Crystal record: Pt4TiPd3Si2Ge2 (I4mm)

This crystal was modelled from PtPdSi (Pnma; itself a constructed crystal) by relaxing it anew from a structure of space group P4/nmm, then making a 1 + 1 superlattice of Si and Ge (001) planes (on the ordered crystal's own axes), then replacing 25% of the Pd by Ti in an ordered pattern.

How was it computed?
Structure relaxed by r2SCAN in the program VASP. Relaxed separately: the machine-learned potential PET-OMat-S.

Computing times, on virtual CPUs of a shared Intel Xeon server
Method | k-points | One run
r2SCAN (VASP) | 7×7×7 | not given
r2SCAN (GPAW) | 7×7×7 | 6.4 min on 8 CPUs
MVS (VASP) | 7×7×7 | not given
PET-OMat-S | n/a | under 1 s on 1 CPU
One run is the wall time to compute the 12-atom cell from scratch, at fixed geometry with those k-points, plus any analysis of its bands, orbitals and charges, which differs between methods.

The density of states is a broadened average over interpolated bands, and can be 20% or more from the value at the Fermi level itself.

Where are the atoms?
data_Pt4TiPd3Si2Ge2
_symmetry_space_group_name_H-M 'I4mm'
_symmetry_Int_Tables_number 107
_cell_length_a 5.435
_cell_length_b 5.435
_cell_length_c 12.683
_cell_angle_alpha 90
_cell_angle_beta 90
_cell_angle_gamma 90
loop_
_atom_site_label
_atom_site_fract_x
_atom_site_fract_y
_atom_site_fract_z
Ge1 0 0 0.1138
Ge2 0 0 0.6245
Si1 0 0.5 0.3781
Ti1 0 0 0.9201
Pd1 0 0 0.4376
Pd2 0 0.5 0.0607
Pt1 0.2481 0.2481 0.2566

What does the calculation predict?
Method | Formation energy (eV/atom) | Volume per atom (Å³) | Bulk modulus (GPa) | Density of states within 0.4 eV of E_F (states/eV per atom)
r2SCAN | −0.573 | 15.61 | n/a | 0.43
PET-OMat-S | −0.548 | 15.96 | 156 | n/a

It has no band gap in r2SCAN, and the states at the Fermi level are mainly Ti d, Pt d and Pd d.

What is known of its stability?
At 0 K, PET-OMat-S finds no imaginary vibration in a supercell of 48 atoms. Its r2SCAN energy of mixing from Pt2Pd2SiGe and Pt2Ti2SiGe in the P4mm structure is +48 meV/atom.